Crystal record: La2YLuO6 (Cm)

La2YLuO6 was modelled from La3LuO6 (Cm; itself made from La2O3 by substitution) by replacing 33.3% of the La by Y in an ordered pattern.

Method
VASP relaxed the cell in PBE, with PBE PAW potentials (O, Y_sv, La, Lu_3), a 520 eV cutoff, Gaussian smearing of 0.02 eV. That geometry also served for the hybrid HSE06@PBE (GPAW). A copy was also relaxed with the machine-learned potential MACE-MPA-0.

Computing times, on virtual CPUs of a shared server
Method | k-points | One run
PBE (VASP) | 7×5×7 | not given
LAK (VASP) | 7×5×7 | not given
HSE06@PBE (GPAW) | 4×3×4 | 17 min on 8 CPUs
MACE-MPA-0 | n/a | under 1 s on 1 CPU
One run is the wall time to compute the 10-atom cell from scratch, at fixed geometry with those k-points, plus any analysis of its bands, orbitals and charges, which differs between methods.

A machine-learned potential finds that this structure, once disturbed, distorts and gains at least 26 meV per atom. PBE (VASP): With the Lu_3 pseudopotential, Lu's bonds to O and F come out up to about 1% shorter than in all-electron runs with the same functional, and volumes up to 4% smaller. In PBE, the conduction edge lies off the points of symmetry and was only roughly located, which at times puts the electron mass 10% or more off.

Properties
Property | PBE | HSE06@PBE | MACE-MPA-0
Band gap (eV) | 3.87 | 5.68 | n/a
Formation energy (eV/atom) | −3.480 | n/a | −3.613
Volume per atom (Å³) | 14.84 | n/a | 14.88
Harmonic-mean electron mass (m_e) | 1.447 | n/a | n/a

In PBE the gap is indirect; the valence edge is mainly O p.

Stability
At 0 K, MACE-MPA-0 finds it unstable against strain.

Structure
The crystal is monoclinic (Cm). Its primitive cell in POSCAR format:
La2YLuO6
1.0
0 3.7638 0
-3.2399 0 5.7568
6.8482 -1.8819 0.0015
O Y La Lu
6 1 2 1
Direct
0.6634 0.0154 0.3269
0.3155 0.9937 0.6311
0.9925 0.0291 0.985
0.182 0.4991 0.364
0.8309 0.4855 0.6619
0.5081 0.4658 0.0162
0.8762 0.2042 0.7524
0.1189 0.7764 0.2379
0.3822 0.7274 0.7645
0.6302 0.3034 0.2604

La has 7 O at 2.34 to 2.98 Å; Y has 7 O at 2.23 to 2.59 Å; Lu has 7 O at 2.16 to 2.65 Å.